Computed properties of Ti4CN3 (I4/mmm)

Ti4CN3 was built from Zr4CN3 (I4/mmm; itself made from ZrN by substitution) by replacing Zr by Ti.

How was it computed?
r2SCAN: meta-GGA DFT, gave the structure
HSE06: hybrid DFT, relaxed for itself
PBEsol: plane-wave DFT, relaxed for itself

Computing times, on virtual CPUs of a shared AMD EPYC server
Method | k-points | One run
r2SCAN | 12×12×12 | 61 s on 1 CPU
PBEsol | 12×12×12 | 37 s on 1 CPU
r2SCAN+rVV10+SOC | 12×12×12 | 86 s on 2 CPUs
HSE06 | 10×10×10 | 48 s on 8 CPUs
One run is the wall time to compute the 8-atom cell from scratch, at fixed geometry with those k-points, plus any analysis of its bands, orbitals and charges, which differs between methods.

The formation energy's elemental references include diamond-cubic C. The resistivity is only the part that phonons cause in a perfect, ordered crystal, by the Boltzmann equation with harmonic phonons and no thermal expansion. In tests, half of 74 compounds measured 1.1 to 2 times r2SCAN's value, or 1.2 to 2.1 times PBEsol's, in part from their defects. A quarter measured more, carbides often several times as much, and a few about a third less than was computed. The mean over directions is the inverse of the mean conductivity, and is near a polycrystal's value. HSE06 tends to make a metal's bands too wide and its moments too large, so a GGA is often nearer to measurement.

What does the calculation predict?
Property | Method and value
Formation energy (eV/atom) | r2SCAN gives −1.757, HSE06 gives −1.678, PBEsol gives −1.706
Volume per atom (Å³) | r2SCAN gives 9.64, HSE06 gives 9.48, PBEsol gives 9.43
Resistivity from phonons at 300 K (mean over directions), in μΩ cm | r2SCAN gives 15.9, PBEsol gives 15.0
Bulk modulus (GPa) | PBEsol gives 292

It has no band gap in r2SCAN, and the states at the Fermi level are mainly Ti d. It has none in HSE06 either.

What is known of its stability?
At 0 K, r2SCAN finds no imaginary vibration in a supercell of 512 atoms.

Where are the atoms?
The crystal is tetragonal (I4/mmm). Its primitive cell in fractional coordinates:
a, b, c = 5.222, 5.222, 5.222 Å; α, β, γ = 131.99°, 131.99°, 70.24°
C 0.5 0.5 0
N 0.75 0.25 0.5
N 0 0 0
N 0.25 0.75 0.5
Ti 0 0.5 0.5
Ti 0.2568 0.2568 0
Ti 0.5 0 0.5
Ti 0.7432 0.7432 0